Orthorhombic Ta2WN3 from first principles

The starting structure is that of TaN (P-6m2), with 1/3 of the Ta replaced by W in one ordered arrangement.

How was it computed?
We optimised the atoms and lattice with plane-wave r2SCAN in our DFT code, keeping the symmetry. For comparison we relaxed it with PBEsol (our DFT code).

Computing times, on virtual CPUs of a shared AMD EPYC server
Method | k-points | One run
r2SCAN (our DFT code) | 13×13×13 | 1.9 min on 1 CPU
PBEsol (our DFT code) | 13×13×13 | 78 s on 1 CPU
OFR2 (VASP) | 13×13×13 | not given
LAK (VASP) | 13×13×13 | not given
HSE06 (our DFT code) | 11×11×11 | 48 s on 8 CPUs
HISS+SOC (our DFT code) | 11×11×11 | 3.8 min on 16 CPUs
One run is the wall time to compute the 6-atom cell from scratch, at fixed geometry with those k-points, plus any analysis of its bands, orbitals and charges, which differs between methods.

The plasma energy is the unscreened one, from the bands' slopes on the Fermi surface, which was sampled on a fine grid of its own, and not on the k-mesh. It is not the plasmon's energy, which is shifted by transitions between bands. Among metals that have been measured, Drude fits to optical data mostly come within 10% of such values for simple and noble metals. They are up to about 40% lower for transition metals and their compounds, and lower still for strongly correlated ones. The mean over directions is a root mean square. Spin-orbit coupling can matter with Ta and W: in tests on metals with 5d elements, it lowered the plasma energy by 5% typically and 17% at most. The resistivity is only the part that phonons cause in a perfect, ordered crystal, by the Boltzmann equation with harmonic phonons and no thermal expansion. In tests, half of 74 compounds measured 1.1 to 2 times r2SCAN's value, or 1.2 to 2.1 times PBEsol's, in part from their defects. A quarter measured more, carbides often several times as much, and a few about a third less than was computed. Spin-orbit coupling is left out, and can matter with Ta or W: in tests with Ta, W, Re, Ir and Pt, leaving it out put the resistivity 4 to 36% low. The mean over directions is the inverse of the mean conductivity, and is near a polycrystal's value.

Where are the atoms?
The crystal is orthorhombic (Amm2). Its primitive cell in POSCAR format:
Ta2WN3
1.0
-2.8786 0 0
0 2.9102 0
0 -1.4551 -7.5641
N Ta W
3 2 1
Direct
0 0.1108 0.2215
0 0.7796 0.5593
0 0.4435 0.887
0.5 0.9984 0.9968
0.5 0.6684 0.3368
0.5 0.3327 0.6654

What is known of its stability?
At 0 K, r2SCAN finds no imaginary vibration in a supercell of 750 atoms.

What does the calculation predict?
Property | r2SCAN | PBEsol
Formation energy (eV/atom) | −0.944 | −0.985
Volume per atom (Å³) | 10.56 | 10.42
Resistivity from phonons at 300 K (mean over directions), in μΩ cm | 43.2 | 36.4
Drude plasma energy (mean over directions), in eV | 4.27 | 4.28

It has no band gap in r2SCAN, and the states at the Fermi level are mainly W d and Ta d. It has none in HSE06 or HISS+SOC either.